Relaxed structures: LaCl3

Hydrostatic pressure was applied to LaCl3. The atoms and the lattice relaxed at each pressure.

LaCl3 (P63/m), at 2 GPa, relaxed in r2SCAN (VASP):
{"group": "P6_3/m", "cell": {"a": 7.354, "c": 4.356}, "sites": [["Cl", "6h", 0.0857, 0.3824, 0.75], ["La", "2c", "1/3", "2/3", 0.25]]}

LaCl3 (P63/m), at 2 GPa, relaxed in PBEsol (VASP):
{"group": "P6_3/m", "cell": {"a": 7.26, "c": 4.291}, "sites": [["Cl", "6h", 0.0857, 0.3814, 0.75], ["La", "2c", "1/3", "2/3", 0.25]]}

LaCl3 (P63/m), at 4 GPa, relaxed in r2SCAN (VASP):
{"group": "P6_3/m", "cell": {"a": 7.208, "c": 4.345}, "sites": [["Cl", "6h", 0.0861, 0.3771, 0.75], ["La", "2c", "1/3", "2/3", 0.25]]}

LaCl3 (P63/m), at 4 GPa, relaxed in PBEsol (VASP):
{"group": "P6_3/m", "cell": {"a": 7.117, "c": 4.281}, "sites": [["Cl", "6h", 0.0863, 0.376, 0.75], ["La", "2c", "1/3", "2/3", 0.25]]}

LaCl3 (P63/m), at 6 GPa, relaxed in r2SCAN (VASP):
{"group": "P6_3/m", "cell": {"a": 7.078, "c": 4.344}, "sites": [["Cl", "6h", 0.0871, 0.3726, 0.75], ["La", "2c", "1/3", "2/3", 0.25]]}

LaCl3 (P63/m), at 6 GPa, relaxed in PBEsol (VASP):
{"group": "P6_3/m", "cell": {"a": 6.984, "c": 4.284}, "sites": [["Cl", "6h", 0.0876, 0.3714, 0.75], ["La", "2c", "1/3", "2/3", 0.25]]}

LaCl3 (P63/m), at 8 GPa, relaxed in r2SCAN (VASP):
{"group": "P6_3/m", "cell": {"a": 6.952, "c": 4.355}, "sites": [["Cl", "6h", 0.0887, 0.3686, 0.75], ["La", "2c", "1/3", "2/3", 0.25]]}

LaCl3 (P63/m), at 8 GPa, relaxed in PBEsol (VASP):
{"group": "P6_3/m", "cell": {"a": 6.855, "c": 4.3}, "sites": [["Cl", "6h", 0.0895, 0.3672, 0.75], ["La", "2c", "1/3", "2/3", 0.25]]}
